Relaxed structures: Cu2Al3

In Cu2Al3, one Cu atom in 12 was replaced by Hf or Ir. All runs used one cell of 30 atoms, in which the atoms and the lattice relaxed.

Hf substituting for Cu in Cu2Al3 (P-3m1), 1 in 12, relaxed in r2SCAN:
{"group": "P31m", "cell": {"a": 7.242, "c": 10.104}, "sites": [["Al", "1a", 0, 0, 0.3272], ["Al", "1a", 0, 0, 0.8094], ["Al", "2b", "1/3", "2/3", 0.3276], ["Al", "2b", "1/3", "2/3", 0.8244], ["Al", "3c", 0, 0.3323, 0.5014], ["Al", "3c", 0, 0.3485, 0.9946], ["Al", "3c", 0, 0.6593, 0.6764], ["Al", "3c", 0, 0.66, 0.1805], ["Cu", "1a", 0, 0, 0.5722], ["Cu", "2b", "1/3", "2/3", 0.0798], ["Cu", "2b", "1/3", "2/3", 0.5804], ["Cu", "3c", 0, 0.6604, 0.4272], ["Cu", "3c", 0, 0.6672, 0.9194], ["Hf", "1a", 0, 0, 0.0683]]}

Hf substituting for Cu in Cu2Al3 (P-3m1), 1 in 12, relaxed in PBEsol:
{"group": "P31m", "cell": {"a": 7.232, "c": 10.083}, "sites": [["Al", "1a", 0, 0, 0.1906], ["Al", "1a", 0, 0, 0.6731], ["Al", "2b", "1/3", "2/3", 0.1761], ["Al", "2b", "1/3", "2/3", 0.6734], ["Al", "3c", 0, 0.3318, 0.499], ["Al", "3c", 0, 0.3479, 0.0054], ["Al", "3c", 0, 0.6594, 0.3229], ["Al", "3c", 0, 0.6607, 0.8191], ["Cu", "1a", 0, 0, 0.4285], ["Cu", "2b", "1/3", "2/3", 0.4209], ["Cu", "2b", "1/3", "2/3", 0.9214], ["Cu", "3c", 0, 0.66, 0.5718], ["Cu", "3c", 0, 0.6673, 0.0794], ["Hf", "1a", 0, 0, 0.9318]]}

Hf substituting for Cu in Cu2Al3 (P-3m1), 1 in 12, relaxed in r2SCAN+SOC:
{"group": "P31m", "cell": {"a": 7.241, "c": 10.102}, "sites": [["Al", "1a", 0, 0, 0.1905], ["Al", "1a", 0, 0, 0.673], ["Al", "2b", "1/3", "2/3", 0.1756], ["Al", "2b", "1/3", "2/3", 0.6725], ["Al", "3c", 0, 0.3324, 0.4987], ["Al", "3c", 0, 0.3484, 0.005], ["Al", "3c", 0, 0.6593, 0.3236], ["Al", "3c", 0, 0.6602, 0.8196], ["Cu", "1a", 0, 0, 0.4279], ["Cu", "2b", "1/3", "2/3", 0.4196], ["Cu", "2b", "1/3", "2/3", 0.9202], ["Cu", "3c", 0, 0.6604, 0.5728], ["Cu", "3c", 0, 0.6671, 0.0806], ["Hf", "1a", 0, 0, 0.9318]]}

Hf substituting for Cu in Cu2Al3 (P-3m1), 1 in 12, relaxed in HSE06:
{"group": "P31m", "cell": {"a": 7.303, "c": 10.146}, "sites": [["Al", "1a", 0, 0, 0.1902], ["Al", "1a", 0, 0, 0.6743], ["Al", "2b", "1/3", "2/3", 0.1772], ["Al", "2b", "1/3", "2/3", 0.6749], ["Al", "3c", 0, 0.332, 0.4996], ["Al", "3c", 0, 0.3467, 0.0033], ["Al", "3c", 0, 0.6576, 0.3221], ["Al", "3c", 0, 0.6627, 0.8188], ["Cu", "1a", 0, 0, 0.4292], ["Cu", "2b", "1/3", "2/3", 0.4221], ["Cu", "2b", "1/3", "2/3", 0.9229], ["Cu", "3c", 0, 0.6597, 0.571], ["Cu", "3c", 0, 0.6643, 0.0787], ["Hf", "1a", 0, 0, 0.9317]]}

Hf substituting for Cu in Cu2Al3 (P-3m1), 1 in 12, relaxed in HSE12s:
{"group": "P31m", "cell": {"a": 7.316, "c": 10.169}, "sites": [["Al", "1a", 0, 0, 0.3265], ["Al", "1a", 0, 0, 0.81], ["Al", "2b", "1/3", "2/3", 0.325], ["Al", "2b", "1/3", "2/3", 0.8226], ["Al", "3c", 0, 0.3379, 0.1814], ["Al", "3c", 0, 0.3426, 0.678], ["Al", "3c", 0, 0.6534, 0.9959], ["Al", "3c", 0, 0.6678, 0.5003], ["Cu", "1a", 0, 0, 0.5712], ["Cu", "2b", "1/3", "2/3", 0.0771], ["Cu", "2b", "1/3", "2/3", 0.5776], ["Cu", "3c", 0, 0.3355, 0.9215], ["Cu", "3c", 0, 0.3399, 0.4291], ["Hf", "1a", 0, 0, 0.0691]]}

Ir substituting for Cu in Cu2Al3 (P-3m1), 1 in 12, relaxed in r2SCAN:
{"group": "P31m", "cell": {"a": 7.149, "c": 9.934}, "sites": [["Al", "1a", 0, 0, 0.1784], ["Al", "1a", 0, 0, 0.6759], ["Al", "2b", "1/3", "2/3", 0.1748], ["Al", "2b", "1/3", "2/3", 0.6781], ["Al", "3c", 0, 0.3316, 0.5018], ["Al", "3c", 0, 0.3357, 0.9939], ["Al", "3c", 0, 0.6662, 0.3238], ["Al", "3c", 0, 0.6694, 0.8246], ["Cu", "1a", 0, 0, 0.4216], ["Cu", "2b", "1/3", "2/3", 0.4229], ["Cu", "2b", "1/3", "2/3", 0.9225], ["Cu", "3c", 0, 0.6629, 0.0795], ["Cu", "3c", 0, 0.6644, 0.5771], ["Ir", "1a", 0, 0, 0.9258]]}

Ir substituting for Cu in Cu2Al3 (P-3m1), 1 in 12, relaxed in PBEsol:
{"group": "P31m", "cell": {"a": 7.14, "c": 9.921}, "sites": [["Al", "1a", 0, 0, 0.179], ["Al", "1a", 0, 0, 0.6761], ["Al", "2b", "1/3", "2/3", 0.1753], ["Al", "2b", "1/3", "2/3", 0.6787], ["Al", "3c", 0, 0.3306, 0.8239], ["Al", "3c", 0, 0.3338, 0.3233], ["Al", "3c", 0, 0.664, 0.994], ["Al", "3c", 0, 0.6683, 0.5018], ["Cu", "1a", 0, 0, 0.4226], ["Cu", "2b", "1/3", "2/3", 0.4238], ["Cu", "2b", "1/3", "2/3", 0.9233], ["Cu", "3c", 0, 0.3356, 0.5763], ["Cu", "3c", 0, 0.3369, 0.0786], ["Ir", "1a", 0, 0, 0.9265]]}

Ir substituting for Cu in Cu2Al3 (P-3m1), 1 in 12, relaxed in r2SCAN+SOC:
{"group": "P31m", "cell": {"a": 7.15, "c": 9.929}, "sites": [["Al", "1a", 0, 0, 0.1785], ["Al", "1a", 0, 0, 0.6759], ["Al", "2b", "1/3", "2/3", 0.1748], ["Al", "2b", "1/3", "2/3", 0.6782], ["Al", "3c", 0, 0.3316, 0.5017], ["Al", "3c", 0, 0.3357, 0.9936], ["Al", "3c", 0, 0.6662, 0.3239], ["Al", "3c", 0, 0.6696, 0.8246], ["Cu", "1a", 0, 0, 0.4217], ["Cu", "2b", "1/3", "2/3", 0.423], ["Cu", "2b", "1/3", "2/3", 0.9225], ["Cu", "3c", 0, 0.6628, 0.0794], ["Cu", "3c", 0, 0.6644, 0.5771], ["Ir", "1a", 0, 0, 0.926]]}

Ir substituting for Cu in Cu2Al3 (P-3m1), 1 in 12, relaxed in HSE06:
{"group": "P31m", "cell": {"a": 7.193, "c": 9.959}, "sites": [["Al", "1a", 0, 0, 0.3228], ["Al", "1a", 0, 0, 0.8214], ["Al", "2b", "1/3", "2/3", 0.3198], ["Al", "2b", "1/3", "2/3", 0.8239], ["Al", "3c", 0, 0.3292, 0.1761], ["Al", "3c", 0, 0.3337, 0.6773], ["Al", "3c", 0, 0.6657, 0.0083], ["Al", "3c", 0, 0.6684, 0.4976], ["Cu", "1a", 0, 0, 0.5773], ["Cu", "2b", "1/3", "2/3", 0.0754], ["Cu", "2b", "1/3", "2/3", 0.5752], ["Cu", "3c", 0, 0.3355, 0.4241], ["Cu", "3c", 0, 0.3383, 0.9221], ["Ir", "1a", 0, 0, 0.0731]]}

Ir substituting for Cu in Cu2Al3 (P-3m1), 1 in 12, relaxed in HSE12s:
{"group": "P31m", "cell": {"a": 7.197, "c": 9.974}, "sites": [["Al", "1a", 0, 0, 0.1781], ["Al", "1a", 0, 0, 0.6775], ["Al", "2b", "1/3", "2/3", 0.176], ["Al", "2b", "1/3", "2/3", 0.6805], ["Al", "3c", 0, 0.3315, 0.5026], ["Al", "3c", 0, 0.3339, 0.9913], ["Al", "3c", 0, 0.6666, 0.3227], ["Al", "3c", 0, 0.6712, 0.824], ["Cu", "1a", 0, 0, 0.4227], ["Cu", "2b", "1/3", "2/3", 0.4248], ["Cu", "2b", "1/3", "2/3", 0.9247], ["Cu", "3c", 0, 0.6616, 0.0778], ["Cu", "3c", 0, 0.6645, 0.576], ["Ir", "1a", 0, 0, 0.9267]]}
